Hexagonal SbTaBi2F2 from first principles

SbTaBi2F2 was modelled from SbTaAs2Cl2 (P-6m2; itself made from NbSe2 by substitution) by replacing As by Bi, then replacing Cl by F.

How was it computed?
Structure relaxed by PBE+D3(BJ) in the program VASP.

Computing times, on virtual CPUs of a shared server
Method | k-points | One run
PBE+D3(BJ) (VASP) | 13×13×3 | 1.9 min on 1 CPU
One run is the wall time to compute the 6-atom cell from scratch, at fixed geometry with those k-points, plus any analysis of its bands, orbitals and charges, which differs between methods.

A machine-learned potential finds that this structure, once disturbed, distorts and gains at least 111 meV per atom. The density of states is a broadened average over interpolated bands, and can be 20% or more from the value at the Fermi level itself.

Where are the atoms?
The crystal is hexagonal (P-6m2). Its primitive cell in POSCAR format:
SbTaBi2F2
1.0
3.2289 0 0
-1.6144 2.7963 0
0 0 13.4688
F Bi Sb Ta
2 2 1 1
Direct
0.3333 0.6667 0.8734
0.3333 0.6667 0.1266
0.6667 0.3333 0.3192
0.6667 0.3333 0.6808
0 0 0
0 0 0.5

What does the calculation predict?
Property | PBE+D3(BJ)
Formation energy (eV/atom) | −0.679
Volume per atom (Å³) | 20.27
Density of states at E_F (states/eV per atom) | 0.37

It has no band gap in PBE+D3(BJ), and the states at the Fermi level are mainly Ta d and Bi p.